Relaxed structures: LiNbO2

In LiNbO2, every Nb atom was replaced by V or Ta. Each began in the structure of LiNbO2, and the atoms and the lattice relaxed within its symmetry.

LiNbO2 (P63/mmc), relaxed in LDA+U (GPAW):
{"group": "P6_3/mmc", "cell": {"a": 2.866, "c": 10.276}, "sites": [["Li", "2a", 0, 0, 0], ["Nb", "2c", "1/3", "2/3", 0.25], ["O", "4f", "1/3", "2/3", 0.6238]]}

LiVO2 (P63/mmc), relaxed in r2SCAN (VASP):
{"group": "P6_3/mmc", "cell": {"a": 2.721, "c": 10.071}, "sites": [["Li", "2a", 0, 0, 0], ["O", "4f", "1/3", "2/3", 0.6287], ["V", "2c", "1/3", "2/3", 0.25]]}

LiVO2 (P63/mmc), relaxed in PBEsol (Quantum ESPRESSO):
{"group": "P6_3/mmc", "cell": {"a": 2.706, "c": 10.057}, "sites": [["Li", "2a", 0, 0, 0], ["O", "4f", "1/3", "2/3", 0.6291], ["V", "2c", "1/3", "2/3", 0.25]]}

LiVO2 (P63/mmc), relaxed in LDA+U (GPAW):
{"group": "P6_3/mmc", "cell": {"a": 2.706, "c": 10.009}, "sites": [["Li", "2a", 0, 0, 0], ["O", "4f", "1/3", "2/3", 0.6291], ["V", "2c", "1/3", "2/3", 0.25]]}

LiTaO2 (P63/mmc), relaxed in LDA+U (GPAW):
{"group": "P6_3/mmc", "cell": {"a": 2.864, "c": 10.336}, "sites": [["Li", "2a", 0, 0, 0], ["O", "4f", "1/3", "2/3", 0.623], ["Ta", "2c", "1/3", "2/3", 0.25]]}

LiVO2 (P63/mmc), held on the lattice of LiNbO2, relaxed in r2SCAN (VASP):
{"group": "P6_3/mmc", "cell": {"a": 2.903, "c": 10.417}, "sites": [["Li", "2a", 0, 0, 0], ["O", "4f", "1/3", "2/3", 0.6339], ["V", "2c", "1/3", "2/3", 0.25]]}

LiVO2 (P63/mmc), held on the lattice of LiNbO2, relaxed in PBEsol (Quantum ESPRESSO):
{"group": "P6_3/mmc", "cell": {"a": 2.891, "c": 10.384}, "sites": [["Li", "2a", 0, 0, 0], ["O", "4f", "1/3", "2/3", 0.6344], ["V", "2c", "1/3", "2/3", 0.25]]}

LiVO2 (P63/mmc), held on the lattice of LiNbO2, relaxed in LDA+U (GPAW):
{"group": "P6_3/mmc", "cell": {"a": 2.866, "c": 10.276}, "sites": [["Li", "2a", 0, 0, 0], ["O", "4f", "1/3", "2/3", 0.6337], ["V", "2c", "1/3", "2/3", 0.25]]}
